Relaxed structures: CaCdMo2O8

In CaCdMo2O8, one Mo atom in 4 (site 2 of 2) was replaced by V, Nb or Ta. All runs used one cell of 24 atoms, in which the atoms and the lattice relaxed.

CaCdMo2O8 (I-4), relaxed in PBEsol (VASP):
{"group": "I-4", "cell": {"a": 5.186, "c": 11.196}, "sites": [["Ca", "2a", 0, 0, 0], ["Cd", "2c", 0, 0.5, 0.25], ["Mo", "2b", 0, 0, 0.5], ["Mo", "2d", 0, 0.5, 0.75], ["O", "8g", 0.154, 0.7566, 0.4131], ["O", "8g", 0.1566, 0.2578, 0.8365]]}

V substituting for Mo (site 2 of 2) in CaCdMo2O8 (I-4), 1 in 4, spin-polarized, relaxed in PBEsol (VASP):
24
Lattice="5.6102 -2.5728 -2.5811 5.6102 2.5728 2.5811 0 -5.1406 5.1572" pbc="T T T"
Mo 8.409 -2.559 0.011
Cd 2.807 -2.525 -0.011
Ca 0.003 0 0
V 5.598 0 0
O 4.639 -1.206 0.786
O 6.556 0.788 1.206
O 6.61 -4.347 1.259
O 7.485 -1.78 1.313
O 1.811 -0.793 1.338
O 3.791 -3.894 1.781
O 10.256 -1.316 1.791
O 3.736 1.299 1.806
Mo 0.022 -2.57 2.579
Ca 5.604 -2.57 2.579
O 3.736 -6.44 3.351
O 10.256 -3.824 3.366
O 3.791 -1.246 3.376
O 1.811 -4.348 3.82
O 7.485 -3.36 3.845
O 6.61 -0.794 3.898
O 6.556 -5.928 3.951
O 4.639 -3.935 4.371
Mo 8.409 -2.582 5.146
Cd 2.807 -2.615 5.168

Nb substituting for Mo (site 2 of 2) in CaCdMo2O8 (I-4), 1 in 4, spin-polarized, relaxed in PBEsol (VASP):
24
Lattice="5.5316 -2.608 -2.6067 5.5316 2.608 2.6067 0 -5.2178 5.2153" pbc="T T T"
Cd 2.769 -2.569 0.01
Mo 8.299 -2.596 -0.008
Ca 0.035 0 0
Nb 5.552 0 0
O 4.522 -1.303 0.852
O 7.313 -1.775 1.234
O 6.479 -4.421 1.267
O 6.587 0.855 1.3
O 1.775 -0.831 1.387
O 3.712 -3.984 1.766
O 10.066 -1.343 1.806
O 3.796 1.222 1.781
Ca 5.497 -2.609 2.608
Mo 11.04 -2.609 2.608
O 3.796 -6.44 3.435
O 10.066 -3.875 3.409
O 3.712 -1.234 3.449
O 1.775 -4.387 3.828
O 6.587 -6.073 3.916
O 6.479 -0.797 3.948
O 7.313 -3.443 3.981
O 4.522 -3.915 4.363
Cd 2.769 -2.648 5.206
Mo 8.299 -2.621 5.223

Ta substituting for Mo (site 2 of 2) in CaCdMo2O8 (I-4), 1 in 4, spin-polarized, relaxed in PBEsol (VASP):
24
Lattice="5.5244 -2.6116 -2.604 5.5244 2.6116 2.604 0 -5.2332 5.2179" pbc="T T T"
Cd 2.765 -2.573 0.014
Ca 0.04 0 0
Ta 5.542 0 0
O 4.51 -1.311 0.863
O 7.299 -1.777 1.227
O 6.465 -4.435 1.27
O 6.588 0.86 1.302
O 1.773 -0.835 1.391
O 3.705 -3.999 1.76
O 10.048 -1.347 1.803
O 3.805 1.213 1.771
Mo 2.768 -5.243 2.622
Ca 5.487 -2.617 2.609
Mo 11.016 -2.617 2.609
Mo 2.768 0.01 2.596
O 3.805 -6.446 3.447
O 10.048 -3.886 3.415
O 3.705 -1.234 3.457
O 1.773 -4.399 3.827
O 6.588 -6.093 3.916
O 6.465 -0.798 3.948
O 7.299 -3.456 3.991
O 4.51 -3.922 4.355
Cd 2.765 -2.66 5.204
